Relaxed structures: Rb2PtC4N4

In Rb2PtC4N4, one N atom in 16 (2-fold site) was replaced by P or As. All runs used one cell of 44 atoms, in which the atoms and the lattice relaxed.

Rb2PtC4N4 (Imma), relaxed in PBEsol:
{"group": "Imma", "cell": {"a": 7.398, "b": 11.093, "c": 11.139}, "sites": [["C", "8g", 0.25, 0.0724, 0.75], ["C", "8i", 0.2364, 0.25, 0.9265], ["N", "8g", 0.25, 0.0332, 0.25], ["N", "8i", 0.2197, 0.25, 0.031], ["Pt", "4d", 0.25, 0.25, 0.75], ["Rb", "4a", 0, 0, 0], ["Rb", "4e", 0, 0.25, 0.279]]}

Rb2PtC4N4 (Imma), relaxed in r2SCAN:
{"group": "Imma", "cell": {"a": 7.436, "b": 11.171, "c": 11.18}, "sites": [["C", "8g", 0.25, 0.0727, 0.75], ["C", "8i", 0.237, 0.25, 0.9267], ["N", "8g", 0.25, 0.0314, 0.25], ["N", "8i", 0.2201, 0.25, 0.0302], ["Pt", "4d", 0.25, 0.25, 0.75], ["Rb", "4a", 0, 0, 0], ["Rb", "4e", 0, 0.25, 0.2779]]}

Rb2PtC4N4 (started in Imma), relaxed in HSE06:
{"group": "C2/c", "cell": {"a": 13.562, "b": 11.29, "c": 7.753, "beta": 124.85}, "sites": [["C", "8f", 0, 0.175, 0.4844], ["C", "8f", 0.1781, 0, 0.1781], ["N", "8f", 0, 0.2771, 0.468], ["N", "8f", 0.2178, 0.5, 0.7178], ["Pt", "4a", 0, 0, 0], ["Rb", "4d", 0.25, 0.25, 0.5], ["Rb", "4e", 0, 0.4635, 0.75]]}

P substituting for N (2-fold site) in Rb2PtC4N4 (Imma), 1 in 16, relaxed in PBEsol:
44
Lattice="-4.1003 5.099 6.71 3.6133 -5.1145 6.3784 7.577 10.123 -0.3656" pbc="T T T"
C 5.769 7.63 1.029
Rb 3.708 2.572 2.002
N 1.542 0.559 2.82
N 5.789 4.449 2.896
C 5.689 5.613 2.929
C 1.679 -0.593 2.983
Pt 5.534 7.575 2.983
C 5.39 9.535 3.075
Pt 1.691 7.595 3.223
N 5.29 10.696 3.188
N 1.725 4.455 3.315
C 1.722 5.627 3.295
Rb -0.153 2.398 4.467
C 5.301 7.519 4.936
C 1.759 -2.501 5.1
C 1.581 7.657 5.211
Rb 3.501 10.269 5.896
P 5.315 2.432 6.079
N 5.13 7.522 6.096
N 5.304 -2.421 6.203
N 1.7 -2.52 6.27
N 5.43 12.583 6.343
N 1.536 7.684 6.381
N 1.841 12.747 6.58
N 1.724 2.392 6.667
Rb 3.278 5.256 6.865
Rb 3.433 -0.306 7.166
C 5.356 2.435 7.652
C 1.612 2.455 7.831
C -2.129 2.481 7.88
Rb 7.29 7.557 8.142
N 5.355 5.611 9.417
C 5.321 4.442 9.498
N 1.668 5.667 9.541
C 5.581 10.723 9.589
C 1.555 4.509 9.674
N 5.723 9.564 9.683
N 1.646 -0.59 9.772
C 1.55 0.576 9.826
Pt 1.489 2.545 9.792
Pt -2.208 2.551 9.844
Rb 3.689 7.688 10.539
C 1.34 2.637 11.751
Rb -0.318 -0.059 12.91

As substituting for N (2-fold site) in Rb2PtC4N4 (Imma), 1 in 16, relaxed in PBEsol:
44
Lattice="-4.0774 5.1308 6.5419 3.6809 -5.1348 6.2648 7.6673 10.2108 -0.2988" pbc="T T T"
N 6.163 7.698 0.177
C 5.884 7.657 1.313
Rb 3.625 2.578 1.988
N 1.555 0.539 2.767
C 1.718 -0.608 2.934
N 5.432 10.806 3.136
Pt 1.742 7.664 3.246
Pt 5.507 7.675 3.246
C 5.491 9.637 3.166
C 5.466 5.708 3.316
N 1.77 4.531 3.449
N 5.401 4.54 3.387
C 1.759 5.702 3.399
Rb -0.122 2.409 4.376
C 1.851 -2.484 5.063
C 5.21 7.747 5.19
C 1.638 7.851 5.235
Rb 3.456 10.586 5.576
As 6.165 2.172 5.976
N 5.362 -2.428 6.062
Rb 3.628 4.896 6.143
N 1.82 -2.476 6.234
N 5.528 12.682 6.208
N 5.023 7.806 6.346
N 1.989 2.33 6.384
N 1.69 7.975 6.401
Rb 3.634 -0.249 7.015
C 1.809 2.413 7.539
C 5.711 2.345 7.586
C -2.096 2.488 7.677
Rb 7.466 7.684 8.066
N 5.431 5.647 9.133
N 1.613 5.659 9.12
Rb 3.507 7.889 9.057
C 1.592 4.503 9.299
C 5.407 4.484 9.278
Pt 1.607 2.541 9.488
C 5.715 10.827 9.461
N 1.754 -0.593 9.589
C 1.675 0.575 9.592
Pt -2.135 2.571 9.64
N 5.82 9.664 9.556
C 1.422 2.662 11.441
Rb -0.322 -0.057 12.687

As substituting for N (2-fold site) in Rb2PtC4N4 (Imma), 1 in 16, relaxed in HSE06:
44
Lattice="-4.245 5.1305 6.6371 3.8493 -5.1312 6.364 7.993 10.202 -0.2902" pbc="T T T"
N 6.446 7.692 0.241
C 6.173 7.662 1.367
Rb 3.791 2.577 1.955
N 1.6 0.553 2.835
C 1.745 -0.586 2.995
C 5.759 9.655 3.238
N 5.679 10.811 3.205
Pt 1.834 7.652 3.299
Pt 5.793 7.681 3.309
N 5.655 4.546 3.394
C 5.738 5.701 3.353
N 1.851 4.52 3.503
C 1.845 5.679 3.45
Rb -0.131 2.414 4.515
C 1.892 -2.474 5.131
C 5.47 7.739 5.263
C 1.736 7.837 5.302
Rb 3.626 10.598 5.665
N 5.6 -2.433 6.107
As 6.418 2.158 6.135
Rb 3.787 4.872 6.189
N 1.877 -2.466 6.29
N 5.262 7.785 6.404
N 5.763 12.685 6.368
N 2.073 2.318 6.527
N 1.791 7.956 6.456
Rb 3.795 -0.28 7.126
C 5.777 12.702 7.527
C 5.964 2.337 7.731
C 1.901 2.406 7.671
Rb 7.792 7.678 8.172
Rb 3.675 7.867 9.221
N 5.694 5.642 9.318
N 1.678 5.657 9.268
C 1.667 4.512 9.441
C 5.671 4.489 9.444
Pt 1.695 2.54 9.63
C 5.931 10.818 9.614
N 1.847 -0.594 9.736
C 1.769 0.563 9.737
N 6.065 9.669 9.697
Pt -2.276 2.581 9.791
C 1.497 2.66 11.594
Rb -0.343 -0.035 12.893
